Relaxed structures: Ga3B3N4P2

In Ga3B3N4P2, every Ga atom was replaced by Al or In. Each began in the structure of Ga3B3N4P2, and the atoms and the lattice relaxed within its symmetry.

Ga3B3N4P2 (P3m1), unstable to distortion according to a learned potential, relaxed in r2SCAN+rVV10 (VASP):
{"group": "P3m1", "cell": {"a": 2.922, "c": 17.942}, "sites": [["B", "1c", "2/3", "1/3", 0.1092], ["B", "1c", "2/3", "1/3", 0.5414], ["B", "1c", "2/3", "1/3", 0.8438], ["Ga", "1a", 0, 0, 0.2479], ["Ga", "1a", 0, 0, 0.7145], ["Ga", "1a", 0, 0, 0.9808], ["N", "1a", 0, 0, 0.1376], ["N", "1a", 0, 0, 0.8728], ["N", "1c", "2/3", "1/3", 0.0248], ["N", "1c", "2/3", "1/3", 0.7595], ["P", "1a", 0, 0, 0.5836], ["P", "1c", "2/3", "1/3", 0.4341]]}

Ga3B3N4P2 (P3m1), unstable to distortion according to a learned potential, relaxed in rev-vdW-DF2 (VASP):
{"group": "P3m1", "cell": {"a": 2.934, "c": 17.986}, "sites": [["B", "1c", "2/3", "1/3", 0.1099], ["B", "1c", "2/3", "1/3", 0.5405], ["B", "1c", "2/3", "1/3", 0.8438], ["Ga", "1a", 0, 0, 0.2493], ["Ga", "1a", 0, 0, 0.7141], ["Ga", "1a", 0, 0, 0.981], ["N", "1a", 0, 0, 0.1381], ["N", "1a", 0, 0, 0.8727], ["N", "1c", "2/3", "1/3", 0.0254], ["N", "1c", "2/3", "1/3", 0.7595], ["P", "1a", 0, 0, 0.5828], ["P", "1c", "2/3", "1/3", 0.4329]]}

Al3B3N4P2 (P3m1), unstable to distortion according to a learned potential, relaxed in r2SCAN+rVV10 (VASP):
{"group": "P3m1", "cell": {"a": 2.901, "c": 17.387}, "sites": [["Al", "1a", 0, 0, 0.2514], ["Al", "1a", 0, 0, 0.7186], ["Al", "1a", 0, 0, 0.9847], ["B", "1c", "2/3", "1/3", 0.1111], ["B", "1c", "2/3", "1/3", 0.5353], ["B", "1c", "2/3", "1/3", 0.8456], ["N", "1a", 0, 0, 0.1407], ["N", "1a", 0, 0, 0.8757], ["N", "1c", "2/3", "1/3", 0.0232], ["N", "1c", "2/3", "1/3", 0.7578], ["P", "1a", 0, 0, 0.5811], ["P", "1c", "2/3", "1/3", 0.4247]]}

Al3B3N4P2 (P3m1), unstable to distortion according to a learned potential, relaxed in rev-vdW-DF2 (VASP):
{"group": "P3m1", "cell": {"a": 2.91, "c": 17.379}, "sites": [["Al", "1a", 0, 0, 0.2539], ["Al", "1a", 0, 0, 0.7176], ["Al", "1a", 0, 0, 0.9854], ["B", "1c", "2/3", "1/3", 0.1128], ["B", "1c", "2/3", "1/3", 0.533], ["B", "1c", "2/3", "1/3", 0.8456], ["N", "1a", 0, 0, 0.1424], ["N", "1a", 0, 0, 0.8757], ["N", "1c", "2/3", "1/3", 0.0247], ["N", "1c", "2/3", "1/3", 0.7576], ["P", "1a", 0, 0, 0.5795], ["P", "1c", "2/3", "1/3", 0.4218]]}

In3B3N4P2 (P3m1), unstable to distortion according to a learned potential, relaxed in r2SCAN+rVV10 (VASP):
{"group": "P3m1", "cell": {"a": 3.066, "c": 18.876}, "sites": [["B", "1c", "2/3", "1/3", 0.1144], ["B", "1c", "2/3", "1/3", 0.5357], ["B", "1c", "2/3", "1/3", 0.8402], ["In", "1a", 0, 0, 0.2573], ["In", "1a", 0, 0, 0.7065], ["In", "1a", 0, 0, 0.9812], ["N", "1a", 0, 0, 0.1421], ["N", "1a", 0, 0, 0.8685], ["N", "1c", "2/3", "1/3", 0.0367], ["N", "1c", "2/3", "1/3", 0.7629], ["P", "1a", 0, 0, 0.5717], ["P", "1c", "2/3", "1/3", 0.4329]]}

In3B3N4P2 (P3m1), unstable to distortion according to a learned potential, relaxed in rev-vdW-DF2 (VASP):
{"group": "P3m1", "cell": {"a": 3.073, "c": 18.934}, "sites": [["B", "1c", "2/3", "1/3", 0.1156], ["B", "1c", "2/3", "1/3", 0.5345], ["B", "1c", "2/3", "1/3", 0.8402], ["In", "1a", 0, 0, 0.259], ["In", "1a", 0, 0, 0.7056], ["In", "1a", 0, 0, 0.9813], ["N", "1a", 0, 0, 0.1428], ["N", "1a", 0, 0, 0.8683], ["N", "1c", "2/3", "1/3", 0.0378], ["N", "1c", "2/3", "1/3", 0.763], ["P", "1a", 0, 0, 0.5704], ["P", "1c", "2/3", "1/3", 0.4315]]}

In3B3N4P2 (P3m1), held on the lattice of Ga3B3N4P2, relaxed in r2SCAN+rVV10 (VASP):
{"group": "P3m1", "cell": {"a": 2.923, "c": 17.972}, "sites": [["B", "1c", "2/3", "1/3", 0.1264], ["B", "1c", "2/3", "1/3", 0.5237], ["B", "1c", "2/3", "1/3", 0.84], ["In", "1a", 0, 0, 0.2721], ["In", "1a", 0, 0, 0.6977], ["In", "1a", 0, 0, 0.9835], ["N", "1a", 0, 0, 0.153], ["N", "1a", 0, 0, 0.8681], ["N", "1c", "2/3", "1/3", 0.045], ["N", "1c", "2/3", "1/3", 0.7599], ["P", "1a", 0, 0, 0.5617], ["P", "1c", "2/3", "1/3", 0.4188]]}

In3B3N4P2 (P3m1), held on the lattice of Ga3B3N4P2, relaxed in rev-vdW-DF2 (VASP):
{"group": "P3m1", "cell": {"a": 2.934, "c": 18.006}, "sites": [["B", "1c", "2/3", "1/3", 0.1271], ["B", "1c", "2/3", "1/3", 0.5232], ["B", "1c", "2/3", "1/3", 0.8401], ["In", "1a", 0, 0, 0.2729], ["In", "1a", 0, 0, 0.6972], ["In", "1a", 0, 0, 0.9835], ["N", "1a", 0, 0, 0.1533], ["N", "1a", 0, 0, 0.8678], ["N", "1c", "2/3", "1/3", 0.0457], ["N", "1c", "2/3", "1/3", 0.76], ["P", "1a", 0, 0, 0.5611], ["P", "1c", "2/3", "1/3", 0.418]]}
